Relaxed structures: MgTe

Hydrostatic pressure was applied to MgTe. The atoms and the lattice relaxed at each pressure.

MgTe (P63/mmc), at 2 GPa, relaxed in LDA (VASP):
{"group": "P6_3/mmc", "cell": {"a": 4.753, "c": 5.965}, "sites": [["Mg", "2d", "1/3", "2/3", 0.75], ["Te", "2c", "1/3", "2/3", 0.25]]}

MgTe (P63/mmc), at 4 GPa, relaxed in LDA (VASP):
{"group": "P6_3/mmc", "cell": {"a": 4.699, "c": 5.88}, "sites": [["Mg", "2d", "1/3", "2/3", 0.75], ["Te", "2c", "1/3", "2/3", 0.25]]}

MgTe (P63/mmc), at 6 GPa, relaxed in LDA (VASP):
{"group": "P6_3/mmc", "cell": {"a": 4.65, "c": 5.809}, "sites": [["Mg", "2d", "1/3", "2/3", 0.75], ["Te", "2c", "1/3", "2/3", 0.25]]}

MgTe (P63/mmc), at 8 GPa, relaxed in LDA (VASP):
{"group": "P6_3/mmc", "cell": {"a": 4.608, "c": 5.748}, "sites": [["Mg", "2d", "1/3", "2/3", 0.75], ["Te", "2c", "1/3", "2/3", 0.25]]}
